Relaxed structures: Ca4OCl6

In Ca4OCl6, one O atom in 4 was replaced by N, F or S. All runs used one cell of 44 atoms, in which the atoms and the lattice relaxed.

Ca4OCl6 (P63mc), relaxed in r2SCAN:
{"group": "P6_3mc", "cell": {"a": 9.055, "c": 6.85}, "sites": [["Ca", "2b", "1/3", "2/3", 0.0005], ["Ca", "6c", 0.1985, 0.397, 0.4271], ["Cl", "6c", 0.0729, 0.5365, 0.7183], ["Cl", "6c", 0.1372, 0.2743, 0.043], ["O", "2b", "1/3", "2/3", 0.3214]]}

Ca4OCl6 (P63mc), relaxed in PBEsol:
{"group": "P6_3mc", "cell": {"a": 8.96, "c": 6.785}, "sites": [["Ca", "2b", "1/3", "2/3", 0.9998], ["Ca", "6c", 0.1984, 0.3967, 0.5723], ["Cl", "6c", 0.0724, 0.5362, 0.282], ["Cl", "6c", 0.1379, 0.2757, 0.9575], ["O", "2b", "1/3", "2/3", 0.6779]]}

Ca4OCl6 (P63mc), relaxed in r2SCAN+D3(BJ):
{"group": "P6_3mc", "cell": {"a": 8.997, "c": 6.804}, "sites": [["Ca", "2b", "1/3", "2/3", 0.4997], ["Ca", "6c", 0.1981, 0.3961, 0.0727], ["Cl", "6c", 0.0719, 0.5359, 0.7812], ["Cl", "6c", 0.1363, 0.2727, 0.4578], ["O", "2b", "1/3", "2/3", 0.1781]]}

Ca4OCl6 (P63mc), relaxed in HSE06:
{"group": "P6_3mc", "cell": {"a": 9.089, "c": 6.881}, "sites": [["Ca", "2b", "1/3", "2/3", 0.9992], ["Ca", "6c", 0.1991, 0.3981, 0.5733], ["Cl", "6c", 0.0744, 0.5372, 0.2822], ["Cl", "6c", 0.1379, 0.2759, 0.9559], ["O", "2b", "1/3", "2/3", 0.6794]]}

N substituting for O in Ca4OCl6 (P63mc), 1 in 4, spin-polarized, relaxed in r2SCAN:
{"group": "P3m1", "cell": {"a": 9.066, "c": 13.738}, "sites": [["Ca", "1b", "1/3", "2/3", 0.4996], ["Ca", "1b", "1/3", "2/3", 0.9924], ["Ca", "1c", "2/3", "1/3", 0.2511], ["Ca", "1c", "2/3", "1/3", 0.751], ["Ca", "3d", 0.1956, 0.3912, 0.2154], ["Ca", "3d", 0.1984, 0.3968, 0.7124], ["Ca", "3d", 0.3968, 0.1984, 0.9638], ["Ca", "3d", 0.3978, 0.1989, 0.4644], ["Cl", "3d", 0.071, 0.5355, 0.857], ["Cl", "3d", 0.0713, 0.5357, 0.3603], ["Cl", "3d", 0.1369, 0.2737, 0.0212], ["Cl", "3d", 0.137, 0.2741, 0.5214], ["Cl", "3d", 0.2739, 0.137, 0.2728], ["Cl", "3d", 0.2742, 0.1371, 0.7715], ["Cl", "3d", 0.5367, 0.0734, 0.6095], ["Cl", "3d", 0.5367, 0.0735, 0.11], ["N", "1b", "1/3", "2/3", 0.1584], ["O", "1b", "1/3", "2/3", 0.6599], ["O", "1c", "2/3", "1/3", 0.4112], ["O", "1c", "2/3", "1/3", 0.9112]]}

N substituting for O in Ca4OCl6 (P63mc), 1 in 4, spin-polarized, relaxed in PBEsol:
{"group": "P3m1", "cell": {"a": 8.967, "c": 13.611}, "sites": [["Ca", "1b", "1/3", "2/3", 0.4995], ["Ca", "1b", "1/3", "2/3", 0.9924], ["Ca", "1c", "2/3", "1/3", 0.2511], ["Ca", "1c", "2/3", "1/3", 0.7509], ["Ca", "3d", 0.1958, 0.3915, 0.2155], ["Ca", "3d", 0.1982, 0.3964, 0.7126], ["Ca", "3d", 0.3963, 0.1982, 0.9641], ["Ca", "3d", 0.3974, 0.1987, 0.4647], ["Cl", "3d", 0.0703, 0.5352, 0.8568], ["Cl", "3d", 0.0709, 0.5354, 0.3601], ["Cl", "3d", 0.1376, 0.2751, 0.0209], ["Cl", "3d", 0.1377, 0.2754, 0.5211], ["Cl", "3d", 0.2754, 0.1377, 0.2726], ["Cl", "3d", 0.2755, 0.1377, 0.7713], ["Cl", "3d", 0.5363, 0.0727, 0.11], ["Cl", "3d", 0.5364, 0.0728, 0.6095], ["N", "1b", "1/3", "2/3", 0.1587], ["O", "1b", "1/3", "2/3", 0.6602], ["O", "1c", "2/3", "1/3", 0.4117], ["O", "1c", "2/3", "1/3", 0.9117]]}

N substituting for O in Ca4OCl6 (P63mc), 1 in 4, spin-polarized, relaxed in r2SCAN+D3(BJ):
{"group": "P3m1", "cell": {"a": 9.008, "c": 13.647}, "sites": [["Ca", "1b", "1/3", "2/3", 0.4996], ["Ca", "1b", "1/3", "2/3", 0.9925], ["Ca", "1c", "2/3", "1/3", 0.251], ["Ca", "1c", "2/3", "1/3", 0.7509], ["Ca", "3d", 0.1952, 0.3904, 0.2156], ["Ca", "3d", 0.1979, 0.3958, 0.7125], ["Ca", "3d", 0.3959, 0.198, 0.9639], ["Ca", "3d", 0.3969, 0.1985, 0.4646], ["Cl", "3d", 0.0698, 0.5349, 0.8572], ["Cl", "3d", 0.0704, 0.5352, 0.3604], ["Cl", "3d", 0.1362, 0.2724, 0.0208], ["Cl", "3d", 0.1363, 0.2726, 0.5209], ["Cl", "3d", 0.2725, 0.1362, 0.2725], ["Cl", "3d", 0.2725, 0.1362, 0.7711], ["Cl", "3d", 0.5362, 0.0724, 0.1102], ["Cl", "3d", 0.5362, 0.0724, 0.6097], ["N", "1b", "1/3", "2/3", 0.1588], ["O", "1b", "1/3", "2/3", 0.6602], ["O", "1c", "2/3", "1/3", 0.4115], ["O", "1c", "2/3", "1/3", 0.9114]]}

F substituting for O in Ca4OCl6 (P63mc), 1 in 4, spin-polarized, relaxed in r2SCAN:
{"group": "P3m1", "cell": {"a": 9.057, "c": 13.75}, "sites": [["Ca", "1b", "1/3", "2/3", 0.5002], ["Ca", "1b", "1/3", "2/3", 0.9919], ["Ca", "1c", "2/3", "1/3", 0.2501], ["Ca", "1c", "2/3", "1/3", 0.751], ["Ca", "3d", 0.1908, 0.3816, 0.2189], ["Ca", "3d", 0.1982, 0.3964, 0.7121], ["Ca", "3d", 0.3966, 0.1983, 0.9638], ["Ca", "3d", 0.3971, 0.1985, 0.4637], ["Cl", "3d", 0.073, 0.5365, 0.8588], ["Cl", "3d", 0.0765, 0.5382, 0.3565], ["Cl", "3d", 0.1379, 0.2757, 0.5209], ["Cl", "3d", 0.1383, 0.2765, 0.0227], ["Cl", "3d", 0.2743, 0.1371, 0.2718], ["Cl", "3d", 0.275, 0.1375, 0.7722], ["Cl", "3d", 0.5337, 0.0674, 0.1104], ["Cl", "3d", 0.5366, 0.0732, 0.6093], ["F", "1b", "1/3", "2/3", 0.1559], ["O", "1b", "1/3", "2/3", 0.6602], ["O", "1c", "2/3", "1/3", 0.4096], ["O", "1c", "2/3", "1/3", 0.9119]]}

F substituting for O in Ca4OCl6 (P63mc), 1 in 4, spin-polarized, relaxed in PBEsol:
{"group": "P3m1", "cell": {"a": 8.961, "c": 13.621}, "sites": [["Ca", "1b", "1/3", "2/3", 0.5], ["Ca", "1b", "1/3", "2/3", 0.9919], ["Ca", "1c", "2/3", "1/3", 0.2501], ["Ca", "1c", "2/3", "1/3", 0.7508], ["Ca", "3d", 0.1905, 0.3811, 0.2188], ["Ca", "3d", 0.1981, 0.3962, 0.7124], ["Ca", "3d", 0.3964, 0.1982, 0.964], ["Ca", "3d", 0.3968, 0.1984, 0.4643], ["Cl", "3d", 0.0725, 0.5362, 0.8587], ["Cl", "3d", 0.0761, 0.538, 0.3559], ["Cl", "3d", 0.1388, 0.2776, 0.5203], ["Cl", "3d", 0.1391, 0.2783, 0.0227], ["Cl", "3d", 0.275, 0.1375, 0.2719], ["Cl", "3d", 0.2765, 0.1382, 0.7718], ["Cl", "3d", 0.5334, 0.0668, 0.1105], ["Cl", "3d", 0.5363, 0.0725, 0.6091], ["F", "1b", "1/3", "2/3", 0.1571], ["O", "1b", "1/3", "2/3", 0.6605], ["O", "1c", "2/3", "1/3", 0.4101], ["O", "1c", "2/3", "1/3", 0.9121]]}

F substituting for O in Ca4OCl6 (P63mc), 1 in 4, spin-polarized, relaxed in r2SCAN+D3(BJ):
{"group": "P3m1", "cell": {"a": 8.995, "c": 13.648}, "sites": [["Ca", "1b", "1/3", "2/3", 0.5003], ["Ca", "1b", "1/3", "2/3", 0.9924], ["Ca", "1c", "2/3", "1/3", 0.2494], ["Ca", "1c", "2/3", "1/3", 0.7508], ["Ca", "3d", 0.1909, 0.3818, 0.2191], ["Ca", "3d", 0.1978, 0.3956, 0.7125], ["Ca", "3d", 0.3957, 0.1978, 0.9641], ["Ca", "3d", 0.3959, 0.198, 0.4633], ["Cl", "3d", 0.072, 0.536, 0.8592], ["Cl", "3d", 0.0755, 0.5377, 0.3571], ["Cl", "3d", 0.1371, 0.2742, 0.5208], ["Cl", "3d", 0.1374, 0.2748, 0.0222], ["Cl", "3d", 0.2733, 0.1367, 0.271], ["Cl", "3d", 0.2734, 0.1367, 0.7719], ["Cl", "3d", 0.533, 0.066, 0.1103], ["Cl", "3d", 0.5361, 0.0723, 0.6095], ["F", "1b", "1/3", "2/3", 0.1565], ["O", "1b", "1/3", "2/3", 0.6608], ["O", "1c", "2/3", "1/3", 0.4093], ["O", "1c", "2/3", "1/3", 0.9121]]}

S substituting for O in Ca4OCl6 (P63mc), 1 in 4, relaxed in r2SCAN:
{"group": "P3m1", "cell": {"a": 9.204, "c": 13.748}, "sites": [["Ca", "1b", "1/3", "2/3", 0.4962], ["Ca", "1b", "1/3", "2/3", 0.9763], ["Ca", "1c", "2/3", "1/3", 0.2506], ["Ca", "1c", "2/3", "1/3", 0.7503], ["Ca", "3d", 0.1811, 0.3622, 0.2206], ["Ca", "3d", 0.1989, 0.3978, 0.7098], ["Ca", "3d", 0.4001, 0.2, 0.9645], ["Ca", "3d", 0.4027, 0.2014, 0.4682], ["Cl", "3d", 0.0665, 0.5333, 0.3632], ["Cl", "3d", 0.0698, 0.5349, 0.8524], ["Cl", "3d", 0.1352, 0.2704, 0.021], ["Cl", "3d", 0.1371, 0.2741, 0.5206], ["Cl", "3d", 0.2761, 0.138, 0.7708], ["Cl", "3d", 0.2764, 0.1382, 0.2777], ["Cl", "3d", 0.5372, 0.0744, 0.6101], ["Cl", "3d", 0.5418, 0.0835, 0.108], ["O", "1b", "1/3", "2/3", 0.6574], ["O", "1c", "2/3", "1/3", 0.4125], ["O", "1c", "2/3", "1/3", 0.9091], ["S", "1b", "1/3", "2/3", 0.1613]]}

S substituting for O in Ca4OCl6 (P63mc), 1 in 4, relaxed in PBEsol:
{"group": "P3m1", "cell": {"a": 9.105, "c": 13.61}, "sites": [["Ca", "1b", "1/3", "2/3", 0.4959], ["Ca", "1b", "1/3", "2/3", 0.9761], ["Ca", "1c", "2/3", "1/3", 0.2504], ["Ca", "1c", "2/3", "1/3", 0.7503], ["Ca", "3d", 0.181, 0.3621, 0.2211], ["Ca", "3d", 0.1988, 0.3976, 0.71], ["Ca", "3d", 0.3998, 0.1999, 0.965], ["Ca", "3d", 0.4024, 0.2012, 0.4687], ["Cl", "3d", 0.0666, 0.5333, 0.3624], ["Cl", "3d", 0.069, 0.5345, 0.8519], ["Cl", "3d", 0.1361, 0.2722, 0.0209], ["Cl", "3d", 0.1379, 0.2758, 0.5201], ["Cl", "3d", 0.2777, 0.1388, 0.7705], ["Cl", "3d", 0.2785, 0.1393, 0.2778], ["Cl", "3d", 0.5369, 0.0737, 0.6099], ["Cl", "3d", 0.5413, 0.0825, 0.1081], ["O", "1b", "1/3", "2/3", 0.6577], ["O", "1c", "2/3", "1/3", 0.4129], ["O", "1c", "2/3", "1/3", 0.9097], ["S", "1b", "1/3", "2/3", 0.1615]]}

S substituting for O in Ca4OCl6 (P63mc), 1 in 4, relaxed in r2SCAN+D3(BJ):
{"group": "P3m1", "cell": {"a": 9.143, "c": 13.651}, "sites": [["Ca", "1b", "1/3", "2/3", 0.4961], ["Ca", "1b", "1/3", "2/3", 0.9759], ["Ca", "1c", "2/3", "1/3", 0.2508], ["Ca", "1c", "2/3", "1/3", 0.7502], ["Ca", "3d", 0.1809, 0.3618, 0.2206], ["Ca", "3d", 0.1984, 0.3967, 0.7099], ["Ca", "3d", 0.3991, 0.1996, 0.9646], ["Ca", "3d", 0.4016, 0.2008, 0.4686], ["Cl", "3d", 0.066, 0.533, 0.363], ["Cl", "3d", 0.0681, 0.534, 0.8526], ["Cl", "3d", 0.1347, 0.2693, 0.0204], ["Cl", "3d", 0.1363, 0.2726, 0.5201], ["Cl", "3d", 0.2741, 0.1371, 0.7703], ["Cl", "3d", 0.2757, 0.1378, 0.2777], ["Cl", "3d", 0.5366, 0.0731, 0.6104], ["Cl", "3d", 0.5413, 0.0825, 0.1084], ["O", "1b", "1/3", "2/3", 0.6578], ["O", "1c", "2/3", "1/3", 0.4132], ["O", "1c", "2/3", "1/3", 0.9094], ["S", "1b", "1/3", "2/3", 0.1611]]}

S substituting for O in Ca4OCl6 (P63mc), 1 in 4, relaxed in HSE06:
{"group": "P3m1", "cell": {"a": 9.242, "c": 13.809}, "sites": [["Ca", "1b", "1/3", "2/3", 0.4961], ["Ca", "1b", "1/3", "2/3", 0.9767], ["Ca", "1c", "2/3", "1/3", 0.2501], ["Ca", "1c", "2/3", "1/3", 0.7505], ["Ca", "3d", 0.1812, 0.3623, 0.2205], ["Ca", "3d", 0.1996, 0.3992, 0.7094], ["Ca", "3d", 0.4013, 0.2007, 0.9644], ["Ca", "3d", 0.4041, 0.2021, 0.4677], ["Cl", "3d", 0.0675, 0.5337, 0.3632], ["Cl", "3d", 0.0722, 0.5361, 0.8519], ["Cl", "3d", 0.1355, 0.2711, 0.022], ["Cl", "3d", 0.1377, 0.2755, 0.5215], ["Cl", "3d", 0.2766, 0.1383, 0.278], ["Cl", "3d", 0.2784, 0.1392, 0.7717], ["Cl", "3d", 0.5382, 0.0764, 0.6096], ["Cl", "3d", 0.5423, 0.0847, 0.1076], ["O", "1b", "1/3", "2/3", 0.6566], ["O", "1c", "2/3", "1/3", 0.4115], ["O", "1c", "2/3", "1/3", 0.9088], ["S", "1b", "1/3", "2/3", 0.1615]]}
